Relaxed structures: VB2

In VB2, one V atom in 8 was replaced by Hf, Ta or W. All runs used one cell of 24 atoms, in which the atoms and the lattice relaxed.

VB2 (P6/mmm), relaxed in BEEF-vdW (VASP):
{"group": "P6/mmm", "cell": {"a": 2.995, "c": 3.025}, "sites": [["B", "2d", "1/3", "2/3", 0.5], ["V", "1a", 0, 0, 0]]}

VB2 (P6/mmm), relaxed in r2SCAN+SOC (our DFT code):
{"group": "P6/mmm", "cell": {"a": 2.986, "c": 3.011}, "sites": [["B", "2d", "1/3", "2/3", 0.5], ["V", "1a", 0, 0, 0]]}

VB2 (P6/mmm), relaxed in HSE12s (our DFT code):
{"group": "P6/mmm", "cell": {"a": 2.968, "c": 2.968}, "sites": [["B", "2d", "1/3", "2/3", 0.5], ["V", "1a", 0, 0, 0]]}

Hf substituting for V in VB2 (P6/mmm), 1 in 8, relaxed in r2SCAN (our DFT code):
{"group": "P6/mmm", "cell": {"a": 6.012, "c": 6.17}, "sites": [["B", "4h", "1/3", "2/3", 0.2522], ["B", "12o", 0.1685, 0.3369, 0.2571], ["Hf", "1a", 0, 0, 0], ["V", "1b", 0, 0, 0.5], ["V", "3f", 0, 0.5, 0], ["V", "3g", 0, 0.5, 0.5]]}

Hf substituting for V in VB2 (P6/mmm), 1 in 8, relaxed in PBEsol (our DFT code):
{"group": "P6/mmm", "cell": {"a": 6.002, "c": 6.113}, "sites": [["B", "4h", "1/3", "2/3", 0.2522], ["B", "12o", 0.1684, 0.3369, 0.2571], ["Hf", "1a", 0, 0, 0], ["V", "1b", 0, 0, 0.5], ["V", "3f", 0, 0.5, 0], ["V", "3g", 0, 0.5, 0.5]]}

Hf substituting for V in VB2 (P6/mmm), 1 in 8, relaxed in BEEF-vdW (VASP):
{"group": "P6/mmm", "cell": {"a": 6.029, "c": 6.2}, "sites": [["B", "4h", "1/3", "2/3", 0.2523], ["B", "12o", 0.1685, 0.3369, 0.2572], ["Hf", "1a", 0, 0, 0], ["V", "1b", 0, 0, 0.5], ["V", "3f", 0, 0.5, 0], ["V", "3g", 0, 0.5, 0.5]]}

Hf substituting for V in VB2 (P6/mmm), 1 in 8, relaxed in r2SCAN+SOC (our DFT code):
{"group": "P6/mmm", "cell": {"a": 6.012, "c": 6.168}, "sites": [["B", "4h", "1/3", "2/3", 0.2521], ["B", "12o", 0.1685, 0.3369, 0.257], ["Hf", "1a", 0, 0, 0], ["V", "1b", 0, 0, 0.5], ["V", "3f", 0, 0.5, 0], ["V", "3g", 0, 0.5, 0.5]]}

Hf substituting for V in VB2 (P6/mmm), 1 in 8, relaxed in HSE06 (our DFT code):
{"group": "P6/mmm", "cell": {"a": 5.995, "c": 6.111}, "sites": [["B", "4h", "1/3", "2/3", 0.2516], ["B", "12o", 0.1686, 0.3372, 0.2578], ["Hf", "1a", 0, 0, 0], ["V", "1b", 0, 0, 0.5], ["V", "3f", 0, 0.5, 0], ["V", "3g", 0, 0.5, 0.5]]}

Hf substituting for V in VB2 (P6/mmm), 1 in 8, relaxed in HSE12s (our DFT code):
{"group": "P6/mmm", "cell": {"a": 5.979, "c": 6.092}, "sites": [["B", "4h", "1/3", "2/3", 0.2513], ["B", "12o", 0.1687, 0.3374, 0.2583], ["Hf", "1a", 0, 0, 0], ["V", "1b", 0, 0, 0.5], ["V", "3f", 0, 0.5, 0], ["V", "3g", 0, 0.5, 0.5]]}

Ta substituting for V in VB2 (P6/mmm), 1 in 8, relaxed in r2SCAN (our DFT code):
{"group": "P6/mmm", "cell": {"a": 6.002, "c": 6.12}, "sites": [["B", "4h", "1/3", "2/3", 0.2514], ["B", "12o", 0.1681, 0.3362, 0.2551], ["Ta", "1a", 0, 0, 0], ["V", "1b", 0, 0, 0.5], ["V", "3f", 0, 0.5, 0], ["V", "3g", 0, 0.5, 0.5]]}

Ta substituting for V in VB2 (P6/mmm), 1 in 8, relaxed in PBEsol (our DFT code):
{"group": "P6/mmm", "cell": {"a": 5.993, "c": 6.069}, "sites": [["B", "4h", "1/3", "2/3", 0.2514], ["B", "12o", 0.1681, 0.3362, 0.2553], ["Ta", "1a", 0, 0, 0], ["V", "1b", 0, 0, 0.5], ["V", "3f", 0, 0.5, 0], ["V", "3g", 0, 0.5, 0.5]]}

Ta substituting for V in VB2 (P6/mmm), 1 in 8, relaxed in BEEF-vdW (VASP):
{"group": "P6/mmm", "cell": {"a": 6.02, "c": 6.149}, "sites": [["B", "4h", "1/3", "2/3", 0.2514], ["B", "12o", 0.1681, 0.3362, 0.2552], ["Ta", "1a", 0, 0, 0], ["V", "1b", 0, 0, 0.5], ["V", "3f", 0, 0.5, 0], ["V", "3g", 0, 0.5, 0.5]]}

Ta substituting for V in VB2 (P6/mmm), 1 in 8, relaxed in r2SCAN+SOC (our DFT code):
{"group": "P6/mmm", "cell": {"a": 6.002, "c": 6.116}, "sites": [["B", "4h", "1/3", "2/3", 0.2513], ["B", "12o", 0.1681, 0.3362, 0.255], ["Ta", "1a", 0, 0, 0], ["V", "1b", 0, 0, 0.5], ["V", "3f", 0, 0.5, 0], ["V", "3g", 0, 0.5, 0.5]]}

Ta substituting for V in VB2 (P6/mmm), 1 in 8, relaxed in HSE06 (our DFT code):
{"group": "P6/mmm", "cell": {"a": 5.985, "c": 6.059}, "sites": [["B", "4h", "1/3", "2/3", 0.2511], ["B", "12o", 0.1682, 0.3365, 0.2556], ["Ta", "1a", 0, 0, 0], ["V", "1b", 0, 0, 0.5], ["V", "3f", 0, 0.5, 0], ["V", "3g", 0, 0.5, 0.5]]}

Ta substituting for V in VB2 (P6/mmm), 1 in 8, relaxed in HSE12s (our DFT code):
{"group": "P6/mmm", "cell": {"a": 5.97, "c": 6.037}, "sites": [["B", "4h", "1/3", "2/3", 0.251], ["B", "12o", 0.1683, 0.3366, 0.2559], ["Ta", "1a", 0, 0, 0], ["V", "1b", 0, 0, 0.5], ["V", "3f", 0, 0.5, 0], ["V", "3g", 0, 0.5, 0.5]]}

W substituting for V in VB2 (P6/mmm), 1 in 8, relaxed in r2SCAN (our DFT code):
{"group": "P6/mmm", "cell": {"a": 5.996, "c": 6.08}, "sites": [["B", "4h", "1/3", "2/3", 0.2501], ["B", "12o", 0.1679, 0.3358, 0.2542], ["V", "1b", 0, 0, 0.5], ["V", "3f", 0, 0.5, 0], ["V", "3g", 0, 0.5, 0.5], ["W", "1a", 0, 0, 0]]}

W substituting for V in VB2 (P6/mmm), 1 in 8, relaxed in PBEsol (our DFT code):
{"group": "P6/mmm", "cell": {"a": 5.986, "c": 6.034}, "sites": [["B", "4h", "1/3", "2/3", 0.2502], ["B", "12o", 0.1679, 0.3358, 0.2544], ["V", "1b", 0, 0, 0.5], ["V", "3f", 0, 0.5, 0], ["V", "3g", 0, 0.5, 0.5], ["W", "1a", 0, 0, 0]]}

W substituting for V in VB2 (P6/mmm), 1 in 8, relaxed in BEEF-vdW (VASP):
{"group": "P6/mmm", "cell": {"a": 6.014, "c": 6.112}, "sites": [["B", "4h", "1/3", "2/3", 0.2501], ["B", "12o", 0.1679, 0.3358, 0.2544], ["V", "1b", 0, 0, 0.5], ["V", "3f", 0, 0.5, 0], ["V", "3g", 0, 0.5, 0.5], ["W", "1a", 0, 0, 0]]}

W substituting for V in VB2 (P6/mmm), 1 in 8, relaxed in r2SCAN+SOC (our DFT code):
{"group": "P6/mmm", "cell": {"a": 5.995, "c": 6.08}, "sites": [["B", "4h", "1/3", "2/3", 0.2501], ["B", "12o", 0.1679, 0.3358, 0.2542], ["V", "1b", 0, 0, 0.5], ["V", "3f", 0, 0.5, 0], ["V", "3g", 0, 0.5, 0.5], ["W", "1a", 0, 0, 0]]}

W substituting for V in VB2 (P6/mmm), 1 in 8, relaxed in HSE06 (our DFT code):
{"group": "P6/mmm", "cell": {"a": 5.979, "c": 6.019}, "sites": [["B", "4h", "1/3", "2/3", 0.25], ["B", "12o", 0.168, 0.336, 0.2547], ["V", "1b", 0, 0, 0.5], ["V", "3f", 0, 0.5, 0], ["V", "3g", 0, 0.5, 0.5], ["W", "1a", 0, 0, 0]]}

W substituting for V in VB2 (P6/mmm), 1 in 8, relaxed in HSE12s (our DFT code):
{"group": "P6/mmm", "cell": {"a": 5.964, "c": 5.995}, "sites": [["B", "4h", "1/3", "2/3", 0.25], ["B", "12o", 0.168, 0.3361, 0.2548], ["V", "1b", 0, 0, 0.5], ["V", "3f", 0, 0.5, 0], ["V", "3g", 0, 0.5, 0.5], ["W", "1a", 0, 0, 0]]}
